Relaxed structures: Zr6Co4GeSi5

The amount of Sc in Zr6Co4GeSi5 was varied, by putting it in place of one Zr atom (site 6 of 6) in cells of 32 and 16 atoms. In each cell the atoms and the lattice relaxed.

Zr6Co4GeSi5 (Cm), relaxed in r2SCAN:
{"group": "Cm", "cell": {"a": 9.939, "b": 3.855, "c": 13.036, "beta": 90.96}, "sites": [["Co", "2a", 0.2111, 0, 0.8972], ["Co", "2a", 0.2231, 0, 0.5765], ["Co", "2a", 0.2756, 0.5, 0.4234], ["Co", "2a", 0.2821, 0.5, 0.1041], ["Ge", "2a", 0.3835, 0, 0.0361], ["Si", "2a", 0.1116, 0.5, 0.5452], ["Si", "2a", 0.1261, 0.5, 0.9621], ["Si", "2a", 0.1596, 0.5, 0.2561], ["Si", "2a", 0.3392, 0, 0.7452], ["Si", "2a", 0.3869, 0, 0.4549], ["Zr", "2a", 0.0754, 0, 0.3883], ["Zr", "2a", 0.0785, 0, 0.1162], ["Zr", "2a", 0.1372, 0.5, 0.7518], ["Zr", "2a", 0.3618, 0, 0.2484], ["Zr", "2a", 0.4225, 0.5, 0.6118], ["Zr", "2a", 0.4258, 0.5, 0.8828]]}

Sc substituting for Zr (site 6 of 6) in Zr6Co4GeSi5 (Cm), 8.33% Sc, relaxed in PBEsol:
32
Lattice="-4.9549 1.9174 -0.0336 4.9528 5.7471 0.033 -0.0849 -3.8313 -12.9041" pbc="T T T"
Ge 1.026 -1.906 -12.394
Ge 1.043 1.915 -12.41
Co -2.839 -1.895 -11.68
Co 2.111 -0.006 -11.593
Zr -0.873 0.008 -11.417
Zr 4.091 1.908 -11.383
Sc -3.637 0.02 -9.717
Zr 1.303 1.892 -9.683
Si -1.694 -1.918 -9.625
Si -1.627 1.919 -9.617
Zr -0.802 -0.003 -7.904
Zr -0.793 3.837 -7.912
Co -2.779 1.919 -7.484
Co 2.16 3.832 -7.442
Si -3.876 0.005 -7.057
Si 1.07 1.913 -7.018
Si -1.138 1.916 -5.887
Si 3.818 3.832 -5.859
Co -2.239 -0.001 -5.462
Co 2.723 1.917 -5.429
Zr 0.73 0.005 -4.991
Zr 0.727 3.827 -4.982
Si 1.586 1.916 -3.257
Si 1.581 5.749 -3.272
Zr -1.376 1.919 -3.221
Zr 3.574 3.833 -3.188
Zr -4.229 1.913 -1.542
Zr 0.719 3.837 -1.516
Co 2.822 5.75 -1.255
Co -2.158 3.822 -1.235
Si -1.199 1.91 -0.522
Si -1.218 5.75 -0.521

Sc substituting for Zr (site 6 of 6) in Zr6Co4GeSi5 (Cm), 8.33% Sc, relaxed in r2SCAN:
32
Lattice="-4.9488 1.9349 -0.0512 4.9497 5.8073 0.0507 -0.1314 -3.8703 -13.0515" pbc="T T T"
Ge 1.059 -1.933 -12.577
Ge 1.05 1.934 -12.588
Co -2.961 -1.932 -11.671
Zr -0.91 0.012 -11.558
Co 1.988 -0.003 -11.603
Zr 4.046 1.925 -11.512
Sc -3.663 0.011 -9.857
Zr 1.273 1.925 -9.802
Si -1.703 -1.935 -9.715
Si -1.658 1.935 -9.718
Zr -0.827 0 -7.978
Zr -0.825 3.872 -7.984
Co -2.784 1.937 -7.548
Co 2.15 3.868 -7.493
Si -3.883 0.002 -7.172
Si 1.057 1.932 -7.113
Si -1.153 1.935 -5.939
Si 3.796 3.873 -5.895
Co -2.257 0 -5.559
Co 2.699 1.938 -5.511
Zr 0.729 -0.001 -5.068
Zr 0.73 3.872 -5.066
Zr -1.387 1.94 -3.25
Si 1.553 1.935 -3.316
Si 1.559 5.808 -3.314
Zr 3.56 3.868 -3.201
Zr -4.235 1.936 -1.572
Zr 0.712 3.87 -1.521
Co -2.081 3.871 -1.402
Co 2.874 5.811 -1.348
Si -1.292 1.936 -0.489
Si -1.301 5.808 -0.493

Sc substituting for Zr (site 6 of 6) in Zr6Co4GeSi5 (Cm), 16.7% Sc, relaxed in PBEsol:
16
Lattice="0 -3.846 0 -4.9282 1.923 -0.0447 -0.115 0 -12.9313" pbc="T T T"
Ge -3.898 0 -12.486
Co -2.894 -1.923 -11.615
Zr -0.907 0 -11.455
Sc -3.642 0 -9.757
Si -1.675 -1.923 -9.629
Zr -0.811 0 -7.915
Co -2.778 -1.923 -7.489
Si -3.863 0 -7.094
Si -1.136 -1.923 -5.896
Co -2.23 0 -5.489
Zr -4.206 -1.923 -5.046
Si -3.366 0 -3.324
Zr -1.373 -1.923 -3.223
Zr -4.214 -1.923 -1.559
Co -2.107 0 -1.326
Si -1.246 -1.923 -0.504

Sc substituting for Zr (site 6 of 6) in Zr6Co4GeSi5 (Cm), 16.7% Sc, relaxed in r2SCAN:
16
Lattice="0 -3.8747 0 -4.9436 1.9373 -0.0519 -0.1331 0 -13.0422" pbc="T T T"
Ge -3.894 0 -12.617
Co -2.962 -1.937 -11.665
Zr -0.933 0 -11.555
Sc -3.671 0 -9.852
Si -1.703 -1.937 -9.709
Zr -0.831 0 -7.98
Co -2.784 -1.937 -7.537
Si -3.878 0 -7.168
Si -1.145 -1.937 -5.94
Co -2.242 0 -5.557
Zr -4.21 -1.937 -5.11
Si -3.382 0 -3.362
Zr -1.379 -1.937 -3.246
Zr -4.228 -1.937 -1.573
Co -2.078 0 -1.389
Si -1.293 -1.937 -0.492
